Relaxed structures: Cu14ZnIn

One point defect at a time was put into Cu14ZnIn: Cu vacancy (site 1 of 5); H interstitial. The perfect cell has 32 atoms. Its lattice was held, and the atoms relaxed.

Cu14ZnIn (P4/mmm), relaxed in r2SCAN:
{"group": "P4/mmm", "cell": {"a": 5.183, "c": 7.252}, "sites": [["Cu", "1a", 0, 0, 0], ["Cu", "1c", 0.5, 0.5, 0], ["Cu", "2e", 0, 0.5, 0.5], ["Cu", "2f", 0, 0.5, 0], ["Cu", "8r", 0.2451, 0.2451, 0.2394], ["In", "1d", 0.5, 0.5, 0.5], ["Zn", "1b", 0, 0, 0.5]]}

Cu14ZnIn (P4/mmm), relaxed in PBEsol:
{"group": "P4/mmm", "cell": {"a": 5.163, "c": 7.218}, "sites": [["Cu", "1a", 0, 0, 0], ["Cu", "1c", 0.5, 0.5, 0], ["Cu", "2e", 0, 0.5, 0.5], ["Cu", "2f", 0, 0.5, 0], ["Cu", "8r", 0.2452, 0.2452, 0.2396], ["In", "1d", 0.5, 0.5, 0.5], ["Zn", "1b", 0, 0, 0.5]]}

A neutral Cu vacancy (site 1 of 5) in Cu14ZnIn (P4/mmm), 32-atom cell, relaxed in r2SCAN:
{"group": "I4/mmm", "cell": {"a": 7.33, "c": 14.504}, "sites": [["Cu", "2b", 0, 0, 0.5], ["Cu", "4c", 0, 0.5, 0], ["Cu", "8f", 0.25, 0.25, 0.25], ["Cu", "8h", 0.25, 0.25, 0], ["Cu", "16n", 0, 0.2416, 0.1169], ["Cu", "16n", 0, 0.2453, 0.3805], ["In", "4d", 0, 0.5, 0.25], ["Zn", "4e", 0, 0, 0.2488]]}

A neutral Cu vacancy (site 1 of 5) in Cu14ZnIn (P4/mmm), 32-atom cell, relaxed in PBEsol:
{"group": "I4/mmm", "cell": {"a": 7.302, "c": 14.437}, "sites": [["Cu", "2b", 0, 0, 0.5], ["Cu", "4c", 0, 0.5, 0], ["Cu", "8f", 0.25, 0.25, 0.25], ["Cu", "8h", 0.2498, 0.2498, 0.5], ["Cu", "16n", 0, 0.2417, 0.1169], ["Cu", "16n", 0, 0.2454, 0.3803], ["In", "4d", 0, 0.5, 0.25], ["Zn", "4e", 0, 0, 0.2488]]}

A neutral H interstitial in Cu14ZnIn (P4/mmm), 32-atom cell, relaxed in r2SCAN:
{"group": "Fmm2", "cell": {"a": 10.366, "b": 10.366, "c": 14.504}, "sites": [["Cu", "4a", 0, 0, 0.2474], ["Cu", "4a", 0, 0, 0.4923], ["Cu", "4a", 0, 0, 0.7477], ["Cu", "4a", 0, 0, 0.9949], ["Cu", "8b", 0.25, 0.25, 0.2469], ["Cu", "8b", 0.25, 0.25, 0.496], ["Cu", "8c", 0, 0.2485, 0.2469], ["Cu", "8d", 0.2483, 0, 0.2467], ["Cu", "16e", 0.1265, 0.1222, 0.1267], ["Cu", "16e", 0.1276, 0.1228, 0.8652], ["Cu", "16e", 0.1279, 0.1227, 0.3668], ["Cu", "16e", 0.1305, 0.1252, 0.6265], ["H", "4a", 0, 0, 0.6209], ["In", "8c", 0, 0.2486, 0.9957], ["Zn", "8d", 0.2479, 0, 0.9958]]}

A neutral H interstitial in Cu14ZnIn (P4/mmm), 32-atom cell, relaxed in PBEsol:
{"group": "Fmm2", "cell": {"a": 10.327, "b": 10.327, "c": 14.437}, "sites": [["Cu", "4a", 0, 0, 0.2473], ["Cu", "4a", 0, 0, 0.4922], ["Cu", "4a", 0, 0, 0.7478], ["Cu", "4a", 0, 0, 0.9951], ["Cu", "8b", 0.25, 0.25, 0.2469], ["Cu", "8b", 0.25, 0.25, 0.496], ["Cu", "8c", 0, 0.2487, 0.2468], ["Cu", "8d", 0.2485, 0, 0.2466], ["Cu", "16e", 0.1264, 0.1223, 0.1266], ["Cu", "16e", 0.1276, 0.1228, 0.8655], ["Cu", "16e", 0.1278, 0.1228, 0.3667], ["Cu", "16e", 0.1304, 0.1252, 0.6263], ["H", "4a", 0, 0, 0.6208], ["In", "8c", 0, 0.2488, 0.9958], ["Zn", "8d", 0.2481, 0, 0.9958]]}
